Relaxed structures: H2CoO2

Sheets with different numbers of (0001) layers were taken from layered H2CoO2, stacked as in the bulk. Each sheet stands free in vacuum, and its atoms and in-plane lattice relaxed.

A sheet of H2CoO2 (P-3m1), 1 layer, spin-polarized, relaxed in r2SCAN+rVV10 (VASP):
5
Lattice="3.087 0 0 -1.5435 2.6735 0 0 0 17.0903" pbc="T T F"
H 1.544 0.891 6.52
O 1.544 0.891 7.483
Co 0 0 8.545
O 0 1.782 9.607
H 0 1.782 10.57

A sheet of H2CoO2 (P-3m1), 2 layers, spin-polarized, relaxed in r2SCAN+rVV10 (VASP):
10
Lattice="3.1026 0 0 -1.5513 2.6869 0 0 0 21.6732" pbc="T T F"
H 1.551 0.896 6.54
O 1.551 0.896 7.503
Co 0 0 8.556
O 0 1.791 9.619
H 0 1.791 10.587
H 1.551 0.896 11.086
O 1.551 0.896 12.054
Co 0 0 13.117
O 0 1.791 14.171
H 0 1.791 15.134

A sheet of H2CoO2 (P-3m1), 3 layers, spin-polarized, relaxed in r2SCAN+rVV10 (VASP):
15
Lattice="3.1072 0 0 -1.5536 2.6909 0 0 0 26.2561" pbc="T T F"
H 1.554 0.897 6.559
O 1.554 0.897 7.522
Co 0 0 8.573
O 0 1.794 9.634
H 0 1.794 10.603
H 1.554 0.897 11.101
O 1.554 0.897 12.069
Co 0 0 13.128
O 0 1.794 14.187
H 0 1.794 15.155
H 1.554 0.897 15.654
O 1.554 0.897 16.622
Co 0 0 17.683
O 0 1.794 18.735
H 0 1.794 19.698
